Relaxed structures: W2SSe3

One point defect at a time was put into W2SSe3: S vacancy; Se vacancy (site 2 of 3); W vacancy (next to 3 S and 3 Se). The perfect cell has 24 atoms. Its lattice was held, and the atoms relaxed.

A neutral S vacancy in W2SSe3 (P3m1), 24-atom cell, relaxed in PBE+D3(BJ) (VASP):
{"group": "P3m1", "cell": {"a": 6.492, "c": 12.618}, "sites": [["S", "3d", 0.5006, 0.0013, 0.3783], ["Se", "1a", 0, 0, 0.121], ["Se", "1c", "2/3", "1/3", 0.6121], ["Se", "1c", "2/3", "1/3", 0.8814], ["Se", "3d", 0.005, 0.5025, 0.1239], ["Se", "3d", 0.1663, 0.3326, 0.6121], ["Se", "3d", 0.1668, 0.3336, 0.8816], ["W", "1a", 0, 0, 0.7472], ["W", "1c", "2/3", "1/3", 0.2583], ["W", "3d", 0.0001, 0.5001, 0.7468], ["W", "3d", 0.1619, 0.3239, 0.2579]]}

A neutral S vacancy in W2SSe3 (P3m1), 24-atom cell, relaxed in r2SCAN+rVV10 (our DFT code):
{"group": "P3m1", "cell": {"a": 6.528, "c": 12.984}, "sites": [["S", "3d", 0.5007, 0.0015, 0.3739], ["Se", "1a", 0, 0, 0.1269], ["Se", "1c", "2/3", "1/3", 0.6169], ["Se", "1c", "2/3", "1/3", 0.8754], ["Se", "3d", 0.0048, 0.5024, 0.129], ["Se", "3d", 0.1664, 0.3328, 0.6169], ["Se", "3d", 0.1668, 0.3336, 0.8755], ["W", "1a", 0, 0, 0.7465], ["W", "1c", "2/3", "1/3", 0.258], ["W", "3d", 0, 0.5, 0.7462], ["W", "3d", 0.1624, 0.3249, 0.2577]]}

A neutral Se vacancy (site 2 of 3) in W2SSe3 (P3m1), 24-atom cell, relaxed in PBE+D3(BJ) (VASP):
{"group": "P3m1", "cell": {"a": 6.492, "c": 12.618}, "sites": [["S", "1b", "1/3", "2/3", 0.3793], ["S", "3d", 0.3326, 0.1663, 0.3793], ["Se", "1a", 0, 0, 0.8872], ["Se", "1b", "1/3", "2/3", 0.1225], ["Se", "3d", 0.0003, 0.5001, 0.6128], ["Se", "3d", 0.3338, 0.1669, 0.1225], ["Se", "3d", 0.5031, 0.0062, 0.8784], ["W", "1a", 0, 0, 0.2578], ["W", "1b", "1/3", "2/3", 0.746], ["W", "3d", 0.3162, 0.1581, 0.7469], ["W", "3d", 0.5, 0, 0.2582]]}

A neutral Se vacancy (site 2 of 3) in W2SSe3 (P3m1), 24-atom cell, relaxed in r2SCAN+rVV10 (our DFT code):
{"group": "P3m1", "cell": {"a": 6.528, "c": 12.984}, "sites": [["S", "1c", "2/3", "1/3", 0.3754], ["S", "3d", 0.167, 0.3339, 0.3753], ["Se", "1b", "1/3", "2/3", 0.8812], ["Se", "1c", "2/3", "1/3", 0.1283], ["Se", "3d", 0.1665, 0.333, 0.1282], ["Se", "3d", 0.3274, 0.1637, 0.873], ["Se", "3d", 0.3339, 0.167, 0.6178], ["W", "1b", "1/3", "2/3", 0.258], ["W", "1c", "2/3", "1/3", 0.7458], ["W", "3d", 0.175, 0.3499, 0.7468], ["W", "3d", 0.3333, 0.1667, 0.2584]]}

A neutral W vacancy (next to 3 S and 3 Se) in W2SSe3 (P3m1), 24-atom cell, spin-polarized, relaxed in PBE+D3(BJ) (VASP):
{"group": "P3m1", "cell": {"a": 6.492, "c": 12.618}, "sites": [["S", "1b", "1/3", "2/3", 0.38], ["S", "3d", 0.3257, 0.1629, 0.3749], ["Se", "1a", 0, 0, 0.6116], ["Se", "1a", 0, 0, 0.8811], ["Se", "1b", "1/3", "2/3", 0.131], ["Se", "3d", 0.001, 0.5005, 0.8807], ["Se", "3d", 0.3394, 0.1697, 0.1212], ["Se", "3d", 0.5005, 0.001, 0.6111], ["W", "1b", "1/3", "2/3", 0.7453], ["W", "3d", 0.3333, 0.1666, 0.7462], ["W", "3d", 0.5059, 0.0118, 0.2639]]}
